Relaxed structures: I

One point defect at a time was put into pure I: I vacancy (site 1 of 4); I vacancy (site 3 of 4). The perfect cell has 24 atoms. Its lattice was held, and the atoms relaxed.

I (C2), relaxed in r2SCAN+D3(BJ):
{"group": "C2", "cell": {"a": 7.829, "b": 4.52, "c": 14.767, "beta": 90.01}, "sites": [["I", "2a", 0, 0.9758, 0], ["I", "2b", 0, 0.4258, 0.5], ["I", "4c", 0.0748, 0.6504, 0.1667], ["I", "4c", 0.2, 0.3754, 0.3333]]}

A neutral I vacancy (site 1 of 4) in I (C2), 24-atom cell, spin-polarized, relaxed in r2SCAN+D3(BJ):
23
Lattice="7.8276 4.5198 0.1641 -7.8276 4.5198 -0.1641 -0.3123 -4.5198 14.7632" pbc="T T T"
I -3.914 6.657 -0.082
I -0.053 4.394 0.058
I 4.336 5.15 2.322
I -3.44 5.156 2.346
I 0.537 7.462 2.423
I 0.495 2.901 2.512
I -2.544 3.876 4.854
I 5.205 4.113 4.859
I 1.428 6.241 4.932
I 1.467 1.645 4.963
I -4.022 4.232 7.342
I -0.156 1.859 7.382
I 3.71 4.232 7.421
I -0.156 6.483 7.382
I -1.78 1.645 9.801
I 2.231 3.876 9.909
I 6.087 1.721 9.995
I 2.31 -0.407 10.068
I -0.849 -1.577 12.341
I -4.7 0.636 12.253
I -0.808 2.901 12.252
I 3.18 0.63 12.605
I -0.259 4.394 14.705

A neutral I vacancy (site 1 of 4) in I (C2), 24-atom cell, spin-polarized, relaxed in rVV10:
23
Lattice="7.7348 4.4694 0.1589 -7.7348 4.4694 -0.1589 -0.3191 -4.4694 14.8009" pbc="T T T"
I -0.027 4.497 0.037
I 3.867 2.283 0.079
I -3.34 5.143 2.347
I 4.319 5.098 2.443
I 0.619 7.406 2.422
I 0.528 2.914 2.512
I -2.337 3.8 4.863
I 1.565 1.591 4.973
I 5.359 3.929 4.973
I 1.557 6.108 4.957
I -3.995 4.104 7.31
I -0.16 1.831 7.4
I -0.16 6.402 7.4
I 3.676 4.104 7.49
I -1.884 1.591 9.828
I 2.018 3.8 9.938
I 2.057 -0.54 9.987
I 5.859 1.638 10.002
I -4.714 0.674 12.295
I -0.847 2.914 12.289
I -0.938 -1.533 12.379
I 3.097 0.628 12.516
I -0.292 -4.442 14.764

A neutral I vacancy (site 3 of 4) in I (C2), 24-atom cell, spin-polarized, relaxed in r2SCAN+D3(BJ):
23
Lattice="7.8276 4.5198 0.1641 -7.8276 4.5198 -0.1641 -0.3123 -4.5198 14.7632" pbc="T T T"
I -0.041 4.424 0
I -3.735 6.404 0.146
I 3.91 6.591 0.106
I 0.417 2.931 2.487
I 4.392 5.069 2.525
I 0.564 7.445 2.473
I -2.63 4.314 4.631
I 1.351 1.663 4.919
I 5.287 3.844 5.033
I 1.475 6.204 4.957
I -3.92 4.264 7.107
I -0.244 1.929 7.377
I -0.128 6.456 7.388
I 3.67 4.116 7.52
I 2.227 -0.499 9.822
I -1.796 1.725 9.811
I 6.081 1.693 9.977
I 2.175 4.025 9.959
I -0.872 -1.56 12.293
I 3.09 0.606 12.324
I -0.813 2.965 12.297
I -4.623 0.791 12.418
I -0.276 4.409 14.761

A neutral I vacancy (site 3 of 4) in I (C2), 24-atom cell, spin-polarized, relaxed in rVV10:
23
Lattice="7.7348 4.4694 0.1589 -7.7348 4.4694 -0.1589 -0.3191 -4.4694 14.8009" pbc="T T T"
I 0.029 0.049 0.012
I -0.077 4.519 0.02
I 3.834 6.67 0.097
I -3.678 6.501 0.166
I 0.448 2.909 2.509
I 4.371 5.043 2.521
I 0.593 7.381 2.488
I -2.46 4.114 4.619
I 1.481 1.563 4.933
I 5.337 3.722 5.032
I 1.566 6.047 4.969
I -3.87 4.119 7.117
I -0.221 1.846 7.401
I -0.135 6.331 7.408
I 3.637 4.043 7.525
I 2.09 -0.596 9.837
I -1.867 1.656 9.833
I 5.878 1.628 9.995
I 2.042 3.931 9.991
I -0.929 -1.496 12.336
I 2.982 0.64 12.343
I -0.834 2.988 12.337
I -4.636 0.843 12.439
